Computed properties of Hf3Nb2CN4 (R-3m)

The starting structure is that of HfN (Fm-3m), with 2/5 of the Hf replaced by Nb and 1/5 of the N replaced by C in one ordered arrangement.

Method
The geometry is from PBEsol (420 eV cutoff) under symmetry constraints. Values from the machine-learned potential PET-OMAD-S follow a separate relaxation.

Computing times, on virtual CPUs of a shared Intel Xeon (Granite Rapids) server
Method | k-points | One run
PBEsol | 12×12×12 | 3.4 min on 2 CPUs
r2SCAN | 12×12×12 | 3.1 min on 2 CPUs
PET-OMAD-S | n/a | under 1 s on 1 CPU
One run is the wall time to compute the 10-atom cell from scratch, at fixed geometry with those k-points, plus any analysis of its bands, orbitals and charges, which differs between methods.

The formation energy's elemental references include diamond-cubic C. The density of states is a broadened average over interpolated bands, and can be 20% or more from the value at the Fermi level itself. The k-mesh alone can make changes of about 3% in the density of states, so its trend here is hardly resolved.

Structure
data_Hf3Nb2CN4
_symmetry_space_group_name_H-M 'R-3m'
_symmetry_Int_Tables_number 166
_cell_length_a 3.158
_cell_length_b 3.158
_cell_length_c 38.775
_cell_angle_alpha 90
_cell_angle_beta 90
_cell_angle_gamma 120
loop_
_atom_site_label
_atom_site_fract_x
_atom_site_fract_y
_atom_site_fract_z
C1 0 0 0.5
N1 0 0 0.2992
N2 0 0 0.1004
Nb1 0 0 0.1981
Hf1 0 0 0
Hf2 0 0 0.4007

Properties
Property | Method and value
Formation energy (eV/atom) | PBEsol gives −1.496, PET-OMAD-S gives −1.546
Volume per atom (Å³) | PBEsol gives 11.17, PET-OMAD-S gives 11.18
Bulk modulus (GPa) | PET-OMAD-S gives 259
Density of states at E_F (states/eV per atom) | PBEsol gives 0.34

It has no band gap in PBEsol, and the states at the Fermi level are mainly Hf d and Nb d.

Stability
At 0 K, PET-OMAD-S finds it unstable, with imaginary vibration in a supercell of 40 atoms (down to 93i cm⁻¹).